Relaxed structures: In2Ga2AlP5

Biaxial strain was applied to In2Ga2AlP5 in the (010) plane. Positive strain is tensile. Indices refer to the conventional cell of the ordered crystal (Cm). The atoms and the rest of the lattice relaxed, so that the only stress is the imposed one.

In2Ga2AlP5 (Cm), -2% biaxial strain in the (010) plane, relaxed in PBEsol (VASP):
{"group": "Cm", "cell": {"a": 12.912, "b": 4.022, "c": 9.531, "beta": 119.48}, "sites": [["Al", "2a", 0.2989, 0.5, 0.1918], ["Ga", "2a", 0.0981, 0.5, 0.4054], ["Ga", "2a", 0.2, 0, 0.7984], ["In", "2a", 0.003, 0, 0.0094], ["In", "2a", 0.396, 0, 0.5878], ["P", "2a", 0.002, 0, 0.2725], ["P", "2a", 0.1106, 0.5, 0.658], ["P", "2a", 0.211, 0, 0.0504], ["P", "2a", 0.2858, 0.5, 0.4273], ["P", "2a", 0.3948, 0, 0.8489]]}

In2Ga2AlP5 (Cm), -1% biaxial strain in the (010) plane, relaxed in PBEsol (VASP):
{"group": "Cm", "cell": {"a": 13.044, "b": 3.993, "c": 9.628, "beta": 119.48}, "sites": [["Al", "2a", 0.2006, 0, 0.8069], ["Ga", "2a", 0.2995, 0.5, 0.2009], ["Ga", "2a", 0.4013, 0, 0.5941], ["In", "2a", 0.1032, 0.5, 0.4106], ["In", "2a", 0.4964, 0.5, 0.9899], ["P", "2a", 0.1059, 0.5, 0.1519], ["P", "2a", 0.2145, 0, 0.573], ["P", "2a", 0.2898, 0.5, 0.9506], ["P", "2a", 0.3901, 0, 0.3431], ["P", "2a", 0.4986, 0.5, 0.7289]]}

In2Ga2AlP5 (Cm), +1% biaxial strain in the (010) plane, relaxed in PBEsol (VASP):
{"group": "Cm", "cell": {"a": 13.307, "b": 3.942, "c": 9.822, "beta": 119.48}, "sites": [["Al", "2a", 0.3002, 0.5, 0.1952], ["Ga", "2a", 0.0996, 0.5, 0.4066], ["Ga", "2a", 0.2015, 0, 0.8003], ["In", "2a", 0.0044, 0, 0.0111], ["In", "2a", 0.3981, 0, 0.5919], ["P", "2a", 0.0003, 0, 0.2688], ["P", "2a", 0.1088, 0.5, 0.6549], ["P", "2a", 0.209, 0, 0.0479], ["P", "2a", 0.285, 0.5, 0.4264], ["P", "2a", 0.393, 0, 0.8468]]}

In2Ga2AlP5 (Cm), +2% biaxial strain in the (010) plane, relaxed in PBEsol (VASP):
{"group": "Cm", "cell": {"a": 13.439, "b": 3.92, "c": 9.92, "beta": 119.48}, "sites": [["Al", "2a", 0.3006, 0.5, 0.1961], ["Ga", "2a", 0.1, 0.5, 0.4069], ["Ga", "2a", 0.202, 0, 0.8008], ["In", "2a", 0.0048, 0, 0.0115], ["In", "2a", 0.3986, 0, 0.5929], ["P", "2a", 0.1084, 0.5, 0.6542], ["P", "2a", 0.2085, 0, 0.0474], ["P", "2a", 0.2848, 0.5, 0.4262], ["P", "2a", 0.3925, 0, 0.8462], ["P", "2a", 0.4999, 0.5, 0.2678]]}

In2Ga2AlP5 (Cm), +2% biaxial strain in the (010) plane, other dimensions held, relaxed in PBEsol (VASP):
{"group": "Cm", "cell": {"a": 13.439, "b": 3.966, "c": 9.92, "beta": 119.48}, "sites": [["Al", "2a", 0.3004, 0.5, 0.1957], ["Ga", "2a", 0.0997, 0.5, 0.4065], ["Ga", "2a", 0.2018, 0, 0.8006], ["In", "2a", 0.0042, 0, 0.0106], ["In", "2a", 0.3981, 0, 0.5921], ["P", "2a", 0.0002, 0, 0.2681], ["P", "2a", 0.1086, 0.5, 0.6547], ["P", "2a", 0.2089, 0, 0.0481], ["P", "2a", 0.2853, 0.5, 0.4268], ["P", "2a", 0.3929, 0, 0.8467]]}
